Relaxed structures: Mg3CdZn2O6

Biaxial strain was applied to Mg3CdZn2O6 in the (001) plane. Positive strain is tensile. Indices refer to the conventional cell of the ordered crystal (Cm). The atoms and the rest of the lattice relaxed, so that the only stress is the imposed one.

Mg3CdZn2O6 (Cm), relaxed in PBEsol (SIESTA):
{"group": "Cm", "cell": {"a": 11.997, "b": 3.331, "c": 7.81, "beta": 103.42}, "sites": [["Cd", "2a", 0.2814, 0, 0.0626], ["Mg", "2a", 0.1063, 0.5, 0.7182], ["Mg", "2a", 0.2183, 0, 0.4516], ["Mg", "2a", 0.39, 0.5, 0.7688], ["O", "2a", 0.019, 0, 0.6461], ["O", "2a", 0.0711, 0, 0.2599], ["O", "2a", 0.1689, 0.5, 0.9736], ["O", "2a", 0.2367, 0.5, 0.5971], ["O", "2a", 0.3553, 0, 0.344], ["O", "2a", 0.4146, 0, 0.9122], ["Zn", "2a", 0.0517, 0.5, 0.1118], ["Zn", "2a", 0.4474, 0.5, 0.3936]]}

Mg3CdZn2O6 (Cm), -2% biaxial strain in the (001) plane, relaxed in PBE (VASP):
{"group": "Cm", "cell": {"a": 11.915, "b": 3.279, "c": 8.048, "beta": 103.47}, "sites": [["Cd", "2a", 0.284, 0, 0.0664], ["Mg", "2a", 0.1081, 0.5, 0.719], ["Mg", "2a", 0.2182, 0, 0.4525], ["Mg", "2a", 0.3893, 0.5, 0.7677], ["O", "2a", 0.0178, 0, 0.6469], ["O", "2a", 0.0726, 0, 0.2625], ["O", "2a", 0.1674, 0.5, 0.9668], ["O", "2a", 0.2367, 0.5, 0.5978], ["O", "2a", 0.3519, 0, 0.3429], ["O", "2a", 0.4135, 0, 0.9099], ["Zn", "2a", 0.0521, 0.5, 0.1084], ["Zn", "2a", 0.449, 0.5, 0.3986]]}

Mg3CdZn2O6 (Cm), -2% biaxial strain in the (001) plane, relaxed in PBEsol (SIESTA):
{"group": "Cm", "cell": {"a": 11.76, "b": 3.263, "c": 7.946, "beta": 102.28}, "sites": [["Cd", "2a", 0.2836, 0, 0.0684], ["Mg", "2a", 0.1056, 0.5, 0.7211], ["Mg", "2a", 0.2169, 0, 0.4519], ["Mg", "2a", 0.3872, 0.5, 0.7688], ["O", "2a", 0.0168, 0, 0.6429], ["O", "2a", 0.0728, 0, 0.2595], ["O", "2a", 0.17, 0.5, 0.9687], ["O", "2a", 0.2365, 0.5, 0.5976], ["O", "2a", 0.354, 0, 0.3414], ["O", "2a", 0.4165, 0, 0.9125], ["Zn", "2a", 0.052, 0.5, 0.1098], ["Zn", "2a", 0.4487, 0.5, 0.3967]]}

Mg3CdZn2O6 (Cm), -1% biaxial strain in the (001) plane, relaxed in PBE (VASP):
{"group": "Cm", "cell": {"a": 12.036, "b": 3.312, "c": 7.977, "beta": 103.8}, "sites": [["Cd", "2a", 0.283, 0, 0.0637], ["Mg", "2a", 0.1079, 0.5, 0.7179], ["Mg", "2a", 0.2186, 0, 0.4526], ["Mg", "2a", 0.3901, 0.5, 0.7676], ["O", "2a", 0.0187, 0, 0.6481], ["O", "2a", 0.0721, 0, 0.2628], ["O", "2a", 0.1674, 0.5, 0.9688], ["O", "2a", 0.2367, 0.5, 0.5978], ["O", "2a", 0.3524, 0, 0.344], ["O", "2a", 0.4133, 0, 0.9097], ["Zn", "2a", 0.0522, 0.5, 0.1093], ["Zn", "2a", 0.4483, 0.5, 0.397]]}

Mg3CdZn2O6 (Cm), -1% biaxial strain in the (001) plane, relaxed in PBEsol (SIESTA):
{"group": "Cm", "cell": {"a": 11.88, "b": 3.297, "c": 7.883, "beta": 102.96}, "sites": [["Cd", "2a", 0.2825, 0, 0.0653], ["Mg", "2a", 0.1065, 0.5, 0.7196], ["Mg", "2a", 0.2176, 0, 0.4516], ["Mg", "2a", 0.3891, 0.5, 0.7687], ["O", "2a", 0.0182, 0, 0.6446], ["O", "2a", 0.0716, 0, 0.2598], ["O", "2a", 0.169, 0.5, 0.9713], ["O", "2a", 0.2369, 0.5, 0.5972], ["O", "2a", 0.3545, 0, 0.3426], ["O", "2a", 0.4153, 0, 0.9123], ["Zn", "2a", 0.0516, 0.5, 0.111], ["Zn", "2a", 0.448, 0.5, 0.3953]]}

Mg3CdZn2O6 (Cm), +1% biaxial strain in the (001) plane, relaxed in PBE (VASP):
{"group": "Cm", "cell": {"a": 12.279, "b": 3.379, "c": 7.827, "beta": 104.43}, "sites": [["Cd", "2a", 0.2811, 0, 0.0583], ["Mg", "2a", 0.1073, 0.5, 0.7158], ["Mg", "2a", 0.2194, 0, 0.4527], ["Mg", "2a", 0.3915, 0.5, 0.7673], ["O", "2a", 0.0203, 0, 0.6509], ["O", "2a", 0.0711, 0, 0.2631], ["O", "2a", 0.1679, 0.5, 0.9731], ["O", "2a", 0.2365, 0.5, 0.5977], ["O", "2a", 0.3535, 0, 0.3466], ["O", "2a", 0.4128, 0, 0.909], ["Zn", "2a", 0.0523, 0.5, 0.1108], ["Zn", "2a", 0.4469, 0.5, 0.3941]]}

Mg3CdZn2O6 (Cm), +1% biaxial strain in the (001) plane, relaxed in PBEsol (SIESTA):
{"group": "Cm", "cell": {"a": 12.119, "b": 3.363, "c": 7.734, "beta": 103.89}, "sites": [["Cd", "2a", 0.2807, 0, 0.0596], ["Mg", "2a", 0.1062, 0.5, 0.7171], ["Mg", "2a", 0.2186, 0, 0.4513], ["Mg", "2a", 0.3909, 0.5, 0.7683], ["O", "2a", 0.0199, 0, 0.6479], ["O", "2a", 0.0702, 0, 0.26], ["O", "2a", 0.1692, 0.5, 0.9763], ["O", "2a", 0.2366, 0.5, 0.5969], ["O", "2a", 0.3559, 0, 0.3456], ["O", "2a", 0.4141, 0, 0.9117], ["Zn", "2a", 0.0517, 0.5, 0.1125], ["Zn", "2a", 0.4467, 0.5, 0.3922]]}

Mg3CdZn2O6 (Cm), +2% biaxial strain in the (001) plane, relaxed in PBE (VASP):
{"group": "Cm", "cell": {"a": 12.401, "b": 3.413, "c": 7.749, "beta": 104.75}, "sites": [["Cd", "2a", 0.2802, 0, 0.0555], ["Mg", "2a", 0.1069, 0.5, 0.7148], ["Mg", "2a", 0.2197, 0, 0.4527], ["Mg", "2a", 0.392, 0.5, 0.7671], ["O", "2a", 0.0211, 0, 0.6524], ["O", "2a", 0.0706, 0, 0.2632], ["O", "2a", 0.1683, 0.5, 0.9754], ["O", "2a", 0.2363, 0.5, 0.5976], ["O", "2a", 0.3542, 0, 0.348], ["O", "2a", 0.4125, 0, 0.9086], ["Zn", "2a", 0.0523, 0.5, 0.1114], ["Zn", "2a", 0.4463, 0.5, 0.3927]]}

Mg3CdZn2O6 (Cm), +2% biaxial strain in the (001) plane, relaxed in PBEsol (SIESTA):
{"group": "Cm", "cell": {"a": 12.239, "b": 3.396, "c": 7.65, "beta": 104.31}, "sites": [["Cd", "2a", 0.2797, 0, 0.0568], ["Mg", "2a", 0.106, 0.5, 0.7159], ["Mg", "2a", 0.2191, 0, 0.451], ["Mg", "2a", 0.3916, 0.5, 0.7681], ["O", "2a", 0.0209, 0, 0.6498], ["O", "2a", 0.0695, 0, 0.2599], ["O", "2a", 0.1694, 0.5, 0.9789], ["O", "2a", 0.2364, 0.5, 0.5966], ["O", "2a", 0.3567, 0, 0.3472], ["O", "2a", 0.4134, 0, 0.9112], ["Zn", "2a", 0.0516, 0.5, 0.113], ["Zn", "2a", 0.4461, 0.5, 0.3908]]}

Mg3CdZn2O6 (Cm), +2% biaxial strain in the (001) plane, other dimensions held, relaxed in PBE (VASP):
{"group": "Cm", "cell": {"a": 12.401, "b": 3.413, "c": 7.913, "beta": 104.39}, "sites": [["Cd", "2a", 0.2803, 0, 0.0582], ["Mg", "2a", 0.1073, 0.5, 0.7157], ["Mg", "2a", 0.22, 0, 0.4526], ["Mg", "2a", 0.3915, 0.5, 0.7682], ["O", "2a", 0.0198, 0, 0.6506], ["O", "2a", 0.0714, 0, 0.2632], ["O", "2a", 0.1677, 0.5, 0.9727], ["O", "2a", 0.2367, 0.5, 0.5978], ["O", "2a", 0.3538, 0, 0.3454], ["O", "2a", 0.4125, 0, 0.9101], ["Zn", "2a", 0.0523, 0.5, 0.1103], ["Zn", "2a", 0.4473, 0.5, 0.3944]]}

Mg3CdZn2O6 (Cm), +2% biaxial strain in the (001) plane, other dimensions held, relaxed in PBEsol (SIESTA):
{"group": "Cm", "cell": {"a": 12.239, "b": 3.396, "c": 7.82, "beta": 103.75}, "sites": [["Cd", "2a", 0.2794, 0, 0.0597], ["Mg", "2a", 0.1063, 0.5, 0.717], ["Mg", "2a", 0.2196, 0, 0.451], ["Mg", "2a", 0.3909, 0.5, 0.7696], ["O", "2a", 0.0194, 0, 0.6474], ["O", "2a", 0.0707, 0, 0.2601], ["O", "2a", 0.1686, 0.5, 0.9759], ["O", "2a", 0.2369, 0.5, 0.597], ["O", "2a", 0.3564, 0, 0.3438], ["O", "2a", 0.4136, 0, 0.9133], ["Zn", "2a", 0.0514, 0.5, 0.1122], ["Zn", "2a", 0.4474, 0.5, 0.3924]]}
